Relaxed structures from a DFT study of Y on Ge's site in GeSi (F-43m)

They can include metastable forms and reference structures, such as a clean host or a free molecule. Learned potentials proposed many of the starting structures, and made any amorphous part.

A periodic cell (Ge63Si64Y, atomic moments summing to 0.5 μB), relaxed in r2SCAN:
128
Lattice="-11.0936 0 11.0936 0 11.0936 11.0936 -11.0936 11.0936 0" pbc="T T T"
Ge -8.252 8.267 0.057
Ge -11.084 13.807 2.73
Ge -5.565 2.784 2.781
Ge -2.772 5.529 2.772
Ge -8.329 5.565 2.779
Ge -11.142 8.337 2.805
Ge -5.544 8.31 2.775
Ge -2.88 0.052 2.879
Si -4.166 4.163 4.166
Si -6.938 6.945 4.17
Si -9.708 9.724 4.157
Si -12.483 12.496 4.18
Ge -8.322 2.786 5.54
Ge -2.775 8.309 5.544
Ge -8.323 13.858 5.549
Ge -11.097 16.594 5.516
Ge -2.78 2.784 5.564
Ge -11.099 5.537 5.562
Ge -5.552 5.546 5.552
Ge -8.331 8.328 5.55
Ge -16.657 11.093 5.566
Ge -11.105 11.087 5.556
Ge -5.549 11.088 5.551
Si -6.94 4.167 6.94
Si -9.711 6.934 6.937
Si -4.171 6.944 6.938
Si -12.487 9.701 6.944
Si -6.941 9.711 6.939
Si -15.258 12.48 6.939
Si -9.715 12.479 6.937
Si -12.486 15.263 6.946
Ge -8.3 0.141 8.301
Ge -5.537 2.788 8.322
Ge -8.33 5.545 8.329
Ge -2.779 5.566 8.329
Ge -16.642 8.321 8.332
Ge -11.1 8.311 8.328
Ge -5.553 8.326 8.331
Ge -0.059 8.273 8.257
Ge -13.871 11.091 8.326
Ge -8.328 11.094 8.327
Ge -11.103 13.863 8.324
Ge -5.548 13.857 8.324
Ge -8.328 16.63 8.328
Si -9.709 4.146 9.708
Si -12.482 6.922 9.716
Si -6.939 6.933 9.711
Si -15.25 9.704 9.714
Si -9.711 9.702 9.711
Si -4.161 9.723 9.706
Si -12.485 12.478 9.714
Si -6.938 12.479 9.714
Si -9.713 15.245 9.712
Si -15.25 15.266 9.717
Si -18.004 12.534 9.753
Si -12.497 18.038 9.755
Y -10.777 21.354 10.805
Ge -11.098 5.526 11.099
Ge -5.56 5.539 11.099
Ge -13.866 8.311 11.099
Ge -8.328 8.311 11.1
Ge -2.807 8.336 11.139
Ge -16.636 11.091 11.095
Ge -11.097 11.087 11.098
Ge -5.557 11.087 11.105
Ge -2.727 13.803 11.084
Ge -19.433 13.868 11.138
Ge -13.873 13.863 11.097
Ge -8.325 13.864 11.103
Ge -11.101 16.626 11.101
Ge -5.511 16.591 11.098
Si -20.869 12.4 12.375
Si -12.482 4.133 12.481
Si -15.251 6.921 12.481
Si -9.715 6.922 12.482
Si -18.021 9.743 12.514
Si -12.485 9.703 12.485
Si -6.944 9.701 12.488
Si -15.259 12.484 12.489
Si -9.713 12.478 12.485
Si -4.182 12.497 12.483
Si -12.493 15.248 12.492
Si -18.035 15.258 12.49
Si -6.946 15.264 12.486
Si -15.278 18.006 12.49
Si -9.754 18.037 12.496
Si -12.662 20.82 12.655
Ge -11.099 8.31 13.867
Ge -19.438 11.146 13.863
Ge -13.869 11.092 13.869
Ge -8.326 11.091 13.872
Ge -16.65 13.866 13.875
Ge -11.097 13.863 13.873
Ge -19.427 16.629 13.876
Ge -13.877 16.636 13.877
Ge -16.657 19.401 13.875
Si -20.812 15.206 15.224
Si -12.481 6.92 15.252
Si -15.255 9.707 15.255
Si -9.714 9.703 15.25
Si -18.025 12.472 15.266
Si -12.49 12.484 15.26
Si -6.94 12.479 15.259
Si -15.263 15.249 15.264
Si -9.716 15.265 15.252
Si -18.043 18.019 15.262
Si -12.489 18.005 15.278
Si -15.301 20.778 15.301
Ge -8.332 8.321 16.644
Ge -11.096 11.091 16.636
Ge -13.875 13.866 16.651
Ge -16.65 16.636 16.651
Ge -13.874 19.4 16.656
Si -12.516 9.743 18.019
Si -15.264 12.472 18.027
Si -9.754 12.531 18.006
Si -18.035 15.246 18.035
Si -12.488 15.253 18.038
Si -20.808 17.984 17.992
Si -15.26 18.018 18.043
Si -18.051 20.812 18.052
Ge -13.863 11.144 19.44
Ge -11.139 13.861 19.44
Ge -13.874 16.627 19.428
Si -20.084 20.162 20.083
Si -15.221 15.202 20.812
Si -17.987 17.979 20.807
Si -12.372 12.384 20.88

A periodic cell (Ge26Si27Y, atomic moments summing to 0.5 μB), relaxed in r2SCAN:
54
Lattice="-8.3202 0 8.3202 0 8.3202 8.3202 -8.3202 8.3202 0" pbc="T T T"
Y -8.814 8.008 0.844
Ge -5.515 2.742 2.779
Ge -8.23 5.464 2.79
Si -4.112 4.162 4.119
Si -6.898 6.976 4.12
Si -9.629 9.682 4.122
Ge -5.52 5.536 5.495
Ge -8.29 8.299 5.548
Ge -11.057 11.059 5.487
Ge -8.286 2.736 5.6
Ge -11.077 5.538 5.557
Ge -13.957 8.33 5.71
Si -9.618 12.441 6.84
Si -6.879 4.174 6.927
Si -9.672 6.918 6.939
Si -4.159 6.995 6.854
Si -12.43 9.729 6.939
Si -6.898 9.71 6.913
Ge -2.674 5.601 8.099
Ge -8.28 5.526 8.322
Ge -11.059 8.31 8.315
Ge -5.536 8.304 8.31
Ge -8.297 11.072 8.308
Ge -13.713 11.206 8.318
Si -15.108 9.806 9.604
Si -9.679 4.135 9.693
Si -12.46 6.927 9.69
Si -6.909 6.928 9.713
Si -9.668 9.689 9.707
Si -4.139 9.704 9.669
Si -6.87 12.448 9.662
Si -12.322 12.609 9.76
Si -10.478 14.385 10.374
Ge -13.826 8.368 11.046
Ge -16.555 11.073 11.048
Ge -11.043 5.554 11.069
Ge -8.281 8.314 11.107
Ge -11.039 11.068 11.104
Ge -13.839 13.889 11.124
Ge -11.18 16.613 11.18
Si -9.67 6.931 12.491
Si -12.454 9.705 12.476
Si -6.905 9.702 12.513
Si -9.661 12.444 12.531
Si -15.232 12.485 12.47
Si -12.576 15.284 12.628
Ge -11.026 8.378 13.857
Ge -13.832 11.101 13.852
Ge -16.551 13.892 13.87
Si -9.585 9.632 15.322
Si -12.448 12.474 15.27
Si -15.396 15.331 15.441
Ge -11.043 11.058 16.59
Ge -13.854 13.875 16.594

A periodic cell (Ge63Si64Y, atomic moments summing to 0.5 μB), relaxed in r2SCAN:
128
Lattice="-11.0936 0 11.0936 0 11.0936 11.0936 -11.0936 11.0936 0" pbc="T T T"
Ge -5.55 5.552 0.01
Y -11.465 10.772 0.789
Ge -2.841 0.068 2.822
Ge -5.557 2.781 2.784
Ge -8.327 5.548 2.784
Ge -11.055 8.26 2.83
Si -4.158 4.18 4.148
Si -6.926 6.945 4.148
Si -9.695 9.759 4.153
Si -12.433 12.509 4.154
Ge -2.77 2.784 5.526
Ge -5.546 5.554 5.545
Ge -8.322 8.326 5.528
Ge -8.325 2.77 5.567
Ge -11.091 5.508 5.595
Ge -13.864 8.324 5.565
Ge -16.678 11.099 5.596
Ge -11.092 11.103 5.561
Si -6.931 4.172 6.932
Si -9.707 6.948 6.927
Si -4.157 6.947 6.926
Si -12.479 9.716 6.947
Si -6.94 9.722 6.92
Si -15.244 12.492 6.926
Si -9.7 12.498 6.938
Si -12.476 15.259 6.924
Ge -5.535 2.781 8.309
Ge -13.869 5.549 8.331
Ge -2.776 5.545 8.309
Ge -8.316 5.565 8.311
Ge -16.643 8.324 8.333
Ge -11.09 8.323 8.325
Ge -5.557 8.325 8.306
Ge -13.869 11.102 8.324
Ge -8.319 11.098 8.321
Ge -11.095 13.875 8.322
Ge -11.104 2.74 8.372
Ge -19.464 11.082 8.384
Si -9.707 4.183 9.692
Si -12.48 6.942 9.711
Si -6.931 6.946 9.709
Si -15.255 9.718 9.713
Si -9.707 9.717 9.709
Si -4.185 9.766 9.658
Si -18.016 12.491 9.693
Si -12.477 12.488 9.709
Si -6.934 12.499 9.7
Si -15.252 15.261 9.708
Si -9.702 15.266 9.702
Si -12.437 18.018 9.659
Ge -2.807 8.303 10.96
Ge -8.231 2.871 11.051
Ge -11.091 5.553 11.095
Ge -5.535 5.561 11.094
Ge -13.865 8.33 11.096
Ge -8.322 8.325 11.095
Ge -16.643 11.105 11.097
Ge -11.092 11.099 11.099
Ge -5.563 11.102 11.094
Ge -13.867 13.87 11.094
Ge -8.324 13.873 11.094
Ge -11.096 16.637 11.095
Si -4.181 12.526 12.444
Si -20.677 12.631 12.43
Si -9.684 18.027 12.45
Si -12.486 4.166 12.471
Si -15.254 6.946 12.48
Si -9.71 6.945 12.485
Si -18.039 9.716 12.472
Si -12.48 9.716 12.486
Si -6.946 9.72 12.484
Si -15.252 12.488 12.485
Si -9.706 12.489 12.484
Si -17.995 15.299 12.498
Si -12.477 15.25 12.484
Si -6.941 15.262 12.483
Si -15.243 18.046 12.471
Si -13.234 20.074 13.142
Ge -11.045 2.808 13.846
Ge -19.399 11.154 13.841
Ge -13.858 5.561 13.861
Ge -8.32 5.563 13.876
Ge -16.64 8.339 13.859
Ge -11.092 8.33 13.875
Ge -5.551 8.334 13.864
Ge -13.864 11.101 13.874
Ge -8.324 11.102 13.878
Ge -16.638 13.873 13.873
Ge -11.091 13.868 13.877
Ge -13.861 16.639 13.866
Si -12.481 6.947 15.258
Si -15.252 9.716 15.256
Si -9.71 9.72 15.265
Si -18.016 12.491 15.271
Si -12.477 12.485 15.266
Si -6.938 12.486 15.27
Si -20.796 15.279 15.274
Si -15.251 15.26 15.26
Si -9.707 15.253 15.271
Si -18.027 18.045 15.261
Si -12.477 17.985 15.31
Si -15.293 20.808 15.302
Ge -11.092 5.563 16.647
Ge -13.859 8.337 16.646
Ge -8.317 8.335 16.649
Ge -16.63 11.103 16.644
Ge -19.407 13.88 16.644
Ge -13.861 13.875 16.65
Ge -16.636 16.652 16.642
Ge -11.094 11.099 16.66
Si -12.481 9.718 18.05
Si -15.251 12.489 18.025
Si -18.022 15.269 18.032
Si -20.797 18.039 18.022
Si -15.255 18.036 18.041
Si -9.711 12.483 18.057
Si -12.477 15.229 18.075
Si -18.061 20.812 18.078
Ge -13.841 11.153 19.421
Ge -16.631 13.879 19.411
Ge -19.409 16.656 19.413
Ge -22.14 19.44 19.416
Si -15.262 15.271 20.812
Si -18.019 18.027 20.814
Si -12.41 12.415 20.891
Si -20.896 20.865 20.899
Ge -13.852 13.873 22.144
Ge -19.418 19.434 22.147

A periodic cell (Ge26Si27Y, charge +1), relaxed in HSE06:
54
Lattice="-8.3202 0 8.3202 0 8.3202 8.3202 -8.3202 8.3202 0" pbc="T T T"
Ge -2.752 0.392 2.742
Ge -5.582 2.928 2.751
Ge -8.353 5.539 2.932
Si -4.151 4.261 4.152
Si -6.914 7.016 4.177
Si -9.627 9.873 4.243
Ge -5.283 0.101 5.29
Ge -8.274 2.638 5.642
Ge -2.748 2.932 5.583
Ge -11.026 5.503 5.58
Ge -5.564 5.574 5.563
Ge -8.324 8.356 5.566
Si -6.926 4.147 6.931
Si -9.685 6.951 6.943
Si -4.176 7.013 6.912
Si -12.402 9.749 6.9
Si -6.935 9.767 6.93
Si -9.65 12.614 6.999
Ge -11.017 2.776 8.27
Ge -8.308 5.538 8.312
Ge -13.832 5.622 8.283
Ge -11.07 8.339 8.311
Ge -5.57 8.354 8.316
Ge -13.962 10.95 8.277
Ge -8.327 11.129 8.33
Ge -2.933 5.534 8.357
Y -8.506 15.554 8.488
Si -15.446 9.534 9.55
Si -4.251 9.872 9.62
Si -9.707 4.189 9.709
Si -12.481 7.006 9.717
Si -6.938 6.952 9.687
Si -9.704 9.735 9.709
Si -12.588 12.333 9.674
Si -6.996 12.611 9.657
Si -10.419 14.875 10.422
Ge -8.267 2.773 11.016
Ge -5.573 5.504 11.025
Ge -11.075 5.609 11.078
Ge -8.305 8.339 11.076
Ge -13.905 8.414 11.054
Ge -11.098 11.091 11.105
Si -12.252 15.106 12.254
Si -6.896 9.747 12.411
Si -9.714 7.006 12.483
Si -12.48 9.707 12.483
Si -15.249 12.477 12.461
Si -9.668 12.343 12.588
Ge -8.275 5.622 13.832
Ge -11.051 8.415 13.908
Ge -13.856 11.115 13.855
Si -14.911 15.318 14.913
Si -12.468 12.478 15.251
Si -9.55 9.546 15.444

A periodic cell (Ge26Si27Y, net moment 1 μB), relaxed in HSE06:
54
Lattice="-8.3202 0 8.3202 0 8.3202 8.3202 -8.3202 8.3202 0" pbc="T T T"
Ge -2.686 0.269 2.687
Ge -5.553 2.869 2.756
Ge -8.298 5.504 2.888
Si -4.143 4.241 4.142
Si -6.908 7.009 4.159
Si -9.63 9.838 4.19
Ge -5.353 0.044 5.358
Ge -5.553 5.568 5.55
Ge -8.317 8.356 5.549
Ge -8.291 2.666 5.631
Ge -2.754 2.871 5.55
Ge -11.047 5.543 5.552
Si -6.926 4.16 6.929
Si -9.689 6.961 6.933
Si -4.16 7.006 6.904
Si -12.442 9.741 6.894
Si -6.917 9.758 6.918
Si -9.647 12.56 6.938
Ge -11.039 2.8 8.26
Ge -2.878 5.503 8.291
Ge -13.844 5.619 8.27
Ge -8.306 5.556 8.311
Ge -11.082 8.348 8.303
Ge -5.549 8.354 8.315
Ge -13.944 10.984 8.292
Ge -8.315 11.117 8.317
Y -8.627 15.677 8.633
Si -15.436 9.59 9.569
Si -4.194 9.834 9.633
Si -9.705 4.196 9.705
Si -12.49 7.003 9.706
Si -6.928 6.96 9.693
Si -9.698 9.73 9.702
Si -12.564 12.381 9.67
Si -6.943 12.563 9.653
Si -10.489 14.643 10.485
Ge -8.257 2.802 11.037
Ge -5.538 5.544 11.047
Ge -13.898 8.425 11.049
Ge -11.076 5.616 11.075
Ge -8.299 8.347 11.085
Ge -11.088 11.104 11.093
Si -12.279 15.204 12.284
Si -6.893 9.739 12.45
Si -9.707 7.003 12.488
Si -12.475 9.726 12.477
Si -15.243 12.514 12.451
Si -9.669 12.382 12.574
Ge -8.269 5.616 13.837
Ge -13.852 11.138 13.849
Ge -11.048 8.424 13.901
Si -15.051 15.361 15.043
Si -12.46 12.51 15.246
Si -9.569 9.591 15.439

A periodic cell (Ge26Si27Y, charge -1), relaxed in HSE06:
54
Lattice="-8.3202 0 8.3202 0 8.3202 8.3202 -8.3202 8.3202 0" pbc="T T T"
Ge -2.704 0.134 2.71
Ge -5.534 2.825 2.754
Ge -8.257 5.501 2.813
Si -4.136 4.223 4.13
Si -6.902 7 4.128
Si -9.645 9.793 4.148
Ge -5.466 0.026 5.475
Ge -2.754 2.825 5.524
Ge -11.064 5.564 5.525
Ge -5.541 5.571 5.532
Ge -8.31 8.346 5.53
Ge -8.311 2.716 5.603
Si -6.915 4.173 6.922
Si -9.692 6.959 6.921
Si -4.136 6.998 6.891
Si -6.902 9.744 6.902
Si -12.466 9.751 6.905
Si -9.628 12.526 6.873
Ge -2.783 5.52 8.228
Ge -13.843 5.61 8.238
Ge -11.052 2.798 8.256
Ge -8.302 5.562 8.306
Ge -11.084 8.35 8.292
Ge -5.529 8.344 8.309
Ge -13.892 11.057 8.32
Ge -8.301 11.11 8.298
Y -8.765 15.845 8.818
Si -15.395 9.66 9.567
Si -6.893 12.53 9.635
Si -9.703 4.192 9.697
Si -12.494 6.993 9.688
Si -6.915 6.958 9.696
Si -9.687 9.721 9.689
Si -4.152 9.789 9.653
Si -12.479 12.463 9.68
Si -10.58 14.41 10.56
Ge -8.257 2.806 11.049
Ge -13.889 8.43 11.034
Ge -11.074 5.616 11.065
Ge -5.508 5.569 11.067
Ge -8.29 8.348 11.086
Ge -11.073 11.09 11.081
Si -15.236 12.525 12.429
Si -12.385 15.29 12.396
Si -9.695 6.992 12.486
Si -12.468 9.723 12.468
Si -6.904 9.746 12.472
Si -9.674 12.433 12.521
Ge -8.241 5.603 13.821
Ge -13.843 11.144 13.835
Ge -11.037 8.427 13.888
Si -12.444 12.52 15.24
Si -15.214 15.386 15.19
Si -9.571 9.632 15.413

A periodic cell (Ge26Si27Y, charge +1), relaxed in DD-RSH-CAM:
54
Lattice="-8.3202 0 8.3202 0 8.3202 8.3202 -8.3202 8.3202 0" pbc="T T T"
Ge -2.75 0.396 2.739
Ge -5.584 2.931 2.749
Ge -8.351 5.539 2.933
Si -4.151 4.261 4.152
Si -6.911 7.019 4.173
Si -9.624 9.878 4.243
Ge -5.276 0.106 5.283
Ge -2.746 2.936 5.585
Ge -11.028 5.504 5.58
Ge -5.564 5.574 5.563
Ge -8.324 8.355 5.565
Ge -8.277 2.629 5.651
Si -6.925 4.145 6.93
Si -9.685 6.951 6.943
Si -4.173 7.016 6.909
Si -12.403 9.752 6.901
Si -6.935 9.768 6.93
Si -9.648 12.619 7.002
Ge -11.011 2.771 8.264
Ge -8.308 5.536 8.312
Ge -13.835 5.628 8.282
Ge -11.071 8.34 8.312
Ge -5.569 8.354 8.316
Ge -13.971 10.94 8.279
Ge -8.327 11.128 8.33
Ge -2.935 5.533 8.355
Y -8.51 15.531 8.491
Si -15.465 9.517 9.534
Si -4.252 9.876 9.617
Si -9.707 4.186 9.709
Si -12.483 7.009 9.719
Si -6.938 6.951 9.688
Si -9.705 9.736 9.71
Si -12.593 12.329 9.67
Si -6.998 12.617 9.655
Si -10.421 14.869 10.425
Ge -8.261 2.768 11.01
Ge -5.571 5.505 11.026
Ge -13.911 8.423 11.046
Ge -11.075 5.609 11.077
Ge -8.306 8.34 11.077
Ge -11.098 11.095 11.106
Si -12.249 15.113 12.252
Si -6.897 9.749 12.412
Si -9.716 7.009 12.485
Si -12.478 9.705 12.482
Si -15.251 12.478 12.46
Si -9.665 12.34 12.593
Ge -8.274 5.628 13.835
Ge -11.044 8.423 13.915
Ge -13.855 11.115 13.853
Si -14.911 15.33 14.914
Si -12.469 12.478 15.253
Si -9.534 9.53 15.462

A periodic cell (Ge26Si27Y, net moment 1 μB), relaxed in DD-RSH-CAM:
54
Lattice="-8.3202 0 8.3202 0 8.3202 8.3202 -8.3202 8.3202 0" pbc="T T T"
Ge -2.677 0.271 2.679
Ge -5.556 2.872 2.754
Ge -8.296 5.504 2.889
Si -4.143 4.241 4.141
Si -6.905 7.013 4.155
Si -9.628 9.841 4.19
Ge -5.347 0.049 5.353
Ge -5.553 5.569 5.55
Ge -8.318 8.355 5.548
Ge -8.294 2.659 5.639
Ge -2.752 2.874 5.552
Ge -11.049 5.544 5.552
Si -6.925 4.159 6.929
Si -9.69 6.961 6.934
Si -4.157 7.009 6.901
Si -12.442 9.745 6.896
Si -6.916 9.758 6.917
Si -9.643 12.565 6.94
Ge -11.033 2.795 8.254
Ge -2.88 5.503 8.289
Ge -13.847 5.625 8.27
Ge -8.306 5.554 8.311
Ge -11.083 8.348 8.304
Ge -5.548 8.353 8.315
Ge -13.953 10.977 8.296
Ge -8.315 11.116 8.317
Y -8.629 15.649 8.636
Si -15.455 9.573 9.553
Si -4.194 9.837 9.631
Si -6.945 12.568 9.65
Si -9.705 4.194 9.705
Si -12.492 7.006 9.708
Si -6.928 6.959 9.694
Si -9.7 9.731 9.703
Si -12.568 12.379 9.668
Si -10.494 14.632 10.489
Ge -8.252 2.797 11.031
Ge -5.537 5.545 11.049
Ge -13.904 8.434 11.042
Ge -11.076 5.617 11.074
Ge -8.3 8.347 11.086
Ge -11.088 11.107 11.094
Si -12.275 15.209 12.281
Si -9.71 7.006 12.49
Si -12.474 9.725 12.476
Si -6.895 9.742 12.45
Si -15.246 12.515 12.451
Si -9.668 12.38 12.578
Ge -8.269 5.622 13.839
Ge -13.852 11.139 13.848
Ge -11.041 8.433 13.907
Si -15.051 15.373 15.042
Si -12.46 12.511 15.249
Si -9.553 9.574 15.458

A periodic cell (Ge26Si27Y, charge -1), relaxed in DD-RSH-CAM:
54
Lattice="-8.3202 0 8.3202 0 8.3202 8.3202 -8.3202 8.3202 0" pbc="T T T"
Ge -2.694 0.135 2.701
Ge -5.536 2.827 2.753
Ge -8.257 5.5 2.814
Si -4.136 4.225 4.13
Si -6.901 7.004 4.124
Si -9.643 9.795 4.148
Ge -5.464 0.029 5.473
Ge -2.753 2.827 5.525
Ge -11.067 5.564 5.525
Ge -5.542 5.572 5.532
Ge -8.31 8.345 5.53
Ge -8.315 2.71 5.61
Si -6.915 4.173 6.922
Si -9.692 6.958 6.921
Si -4.133 7.002 6.89
Si -6.9 9.746 6.901
Si -12.466 9.753 6.907
Si -9.623 12.529 6.873
Ge -2.782 5.521 8.227
Ge -13.849 5.619 8.233
Ge -8.302 5.56 8.307
Ge -11.086 8.349 8.293
Ge -5.529 8.344 8.31
Ge -13.897 11.052 8.324
Ge -8.301 11.108 8.298
Y -8.764 15.822 8.821
Si -15.411 9.646 9.55
Si -6.893 12.535 9.631
Si -9.704 4.189 9.698
Si -12.498 6.995 9.688
Si -6.915 6.957 9.697
Si -9.687 9.72 9.689
Si -4.152 9.791 9.651
Si -12.48 12.461 9.679
Si -10.586 14.401 10.566
Ge -8.253 2.8 11.042
Ge -13.895 8.437 11.026
Ge -11.073 5.618 11.065
Ge -5.506 5.569 11.069
Ge -8.29 8.347 11.087
Ge -11.074 11.088 11.082
Si -15.24 12.527 12.428
Si -12.381 15.295 12.393
Si -9.697 6.994 12.489
Si -12.469 9.72 12.469
Si -6.906 9.748 12.473
Si -9.675 12.431 12.523
Ge -8.237 5.611 13.826
Ge -13.842 11.147 13.834
Ge -11.03 8.435 13.894
Si -12.444 12.522 15.244
Si -15.221 15.405 15.194
Si -9.554 9.616 15.43
Ge -11.046 11.112 16.571
